Relaxed structures: Ag3In2Sn

The amount of Li in Ag3In2Sn was varied, by putting it in place of one Ag atom (next to 4 Ag and 8 In) in cells of 24 and 12 atoms. In each cell the atoms and the lattice relaxed.

Li substituting for Ag (next to 4 Ag and 8 In) in Ag3In2Sn (P4/mmm), 8.33% Li, relaxed in r2SCAN (VASP):
{"group": "I4/mmm", "cell": {"a": 6.17, "c": 26.191}, "sites": [["Ag", "2a", 0, 0, 0], ["Ag", "4c", 0, 0.5, 0], ["Ag", "4e", 0, 0, 0.1605], ["Ag", "4e", 0, 0, 0.3361], ["Ag", "8g", 0, 0.5, 0.1634], ["In", "16m", 0.2484, 0.2484, 0.4182], ["Li", "2b", 0, 0, 0.5], ["Sn", "8f", 0.25, 0.25, 0.25]]}

Li substituting for Ag (next to 4 Ag and 8 In) in Ag3In2Sn (P4/mmm), 8.33% Li, relaxed in PBEsol (VASP):
{"group": "I4/mmm", "cell": {"a": 6.195, "c": 25.173}, "sites": [["Ag", "2a", 0, 0, 0], ["Ag", "4c", 0, 0.5, 0], ["Ag", "4e", 0, 0, 0.161], ["Ag", "4e", 0, 0, 0.3364], ["Ag", "8g", 0, 0.5, 0.1639], ["In", "16m", 0.2487, 0.2487, 0.418], ["Li", "2b", 0, 0, 0.5], ["Sn", "8f", 0.25, 0.25, 0.25]]}

Li substituting for Ag (next to 4 Ag and 8 In) in Ag3In2Sn (P4/mmm), 16.7% Li, relaxed in r2SCAN (VASP):
{"group": "I4/mmm", "cell": {"a": 4.38, "c": 25.941}, "sites": [["Ag", "2a", 0, 0, 0], ["Ag", "4e", 0, 0, 0.1638], ["Ag", "4e", 0, 0, 0.3396], ["In", "8g", 0, 0.5, 0.0811], ["Li", "2b", 0, 0, 0.5], ["Sn", "4d", 0, 0.5, 0.25]]}

Li substituting for Ag (next to 4 Ag and 8 In) in Ag3In2Sn (P4/mmm), 16.7% Li, relaxed in PBEsol (VASP):
{"group": "I4/mmm", "cell": {"a": 4.362, "c": 25.333}, "sites": [["Ag", "2a", 0, 0, 0], ["Ag", "4e", 0, 0, 0.1643], ["Ag", "4e", 0, 0, 0.3388], ["In", "8g", 0, 0.5, 0.0815], ["Li", "2b", 0, 0, 0.5], ["Sn", "4d", 0, 0.5, 0.25]]}
